Relaxed structures: HfPd5Zn

One point defect at a time was put into HfPd5Zn: Hf vacancy; Pd interstitial. The perfect cell has 28 atoms. Its lattice was held, and the atoms relaxed.

A neutral Hf vacancy in HfPd5Zn (P4/mmm), 28-atom cell, relaxed in r2SCAN (our DFT code):
{"group": "I4/mmm", "cell": {"a": 8.068, "c": 13.799}, "sites": [["Hf", "2b", 0, 0, 0.5], ["Hf", "4c", 0, 0.5, 0], ["Pd", "8h", 0.2454, 0.2454, 0.5], ["Pd", "16n", 0, 0.243, 0.1334], ["Pd", "16n", 0, 0.2525, 0.3591], ["Zn", "8f", 0.25, 0.25, 0.25]]}

A neutral Hf vacancy in HfPd5Zn (P4/mmm), 28-atom cell, relaxed in PBEsol (GPAW):
{"group": "I4/mmm", "cell": {"a": 8.005, "c": 13.759}, "sites": [["Hf", "2b", 0, 0, 0.5], ["Hf", "4c", 0, 0.5, 0], ["Pd", "8h", 0.2463, 0.2463, 0.5], ["Pd", "16n", 0, 0.2409, 0.1333], ["Pd", "16n", 0, 0.2527, 0.3592], ["Zn", "8f", 0.25, 0.25, 0.25]]}

A neutral Pd interstitial in HfPd5Zn (P4/mmm), 28-atom cell, relaxed in r2SCAN (our DFT code):
{"group": "I4/mmm", "cell": {"a": 8.068, "c": 13.799}, "sites": [["Hf", "4d", 0, 0.5, 0.25], ["Hf", "4e", 0, 0, 0.249], ["Pd", "2a", 0, 0, 0], ["Pd", "8f", 0.25, 0.25, 0.25], ["Pd", "16n", 0, 0.2464, 0.3894], ["Pd", "16n", 0, 0.2622, 0.1145], ["Zn", "8h", 0.2484, 0.2484, 0]]}

A neutral Pd interstitial in HfPd5Zn (P4/mmm), 28-atom cell, relaxed in PBEsol (GPAW):
{"group": "I4/mmm", "cell": {"a": 8.005, "c": 13.759}, "sites": [["Hf", "4d", 0, 0.5, 0.25], ["Hf", "4e", 0, 0, 0.2489], ["Pd", "2a", 0, 0, 0], ["Pd", "8f", 0.25, 0.25, 0.25], ["Pd", "16n", 0, 0.2467, 0.3893], ["Pd", "16n", 0, 0.2618, 0.1141], ["Zn", "8h", 0.2487, 0.2487, 0]]}
